Relaxed structures: CdGeNAs

Hydrostatic pressure was applied to CdGeNAs. The atoms and the lattice relaxed at each pressure.

CdGeNAs (P3m1), at 1 GPa, relaxed in PBE (GPAW):
{"group": "P3m1", "cell": {"a": 3.784, "c": 6.391}, "sites": [["As", "1c", "2/3", "1/3", 0.3816], ["Cd", "1c", "2/3", "1/3", 0.9523], ["Ge", "1a", 0, 0, 0.5641], ["N", "1a", 0, 0, 0.852]]}

CdGeNAs (P3m1), at 2 GPa, relaxed in PBE (GPAW):
{"group": "P3m1", "cell": {"a": 3.767, "c": 6.364}, "sites": [["As", "1c", "2/3", "1/3", 0.3807], ["Cd", "1c", "2/3", "1/3", 0.9531], ["Ge", "1a", 0, 0, 0.5637], ["N", "1a", 0, 0, 0.8524]]}

CdGeNAs (P3m1), at 3 GPa, relaxed in PBE (GPAW):
{"group": "P3m1", "cell": {"a": 3.751, "c": 6.339}, "sites": [["As", "1c", "2/3", "1/3", 0.38], ["Cd", "1c", "2/3", "1/3", 0.9539], ["Ge", "1a", 0, 0, 0.5634], ["N", "1a", 0, 0, 0.8528]]}
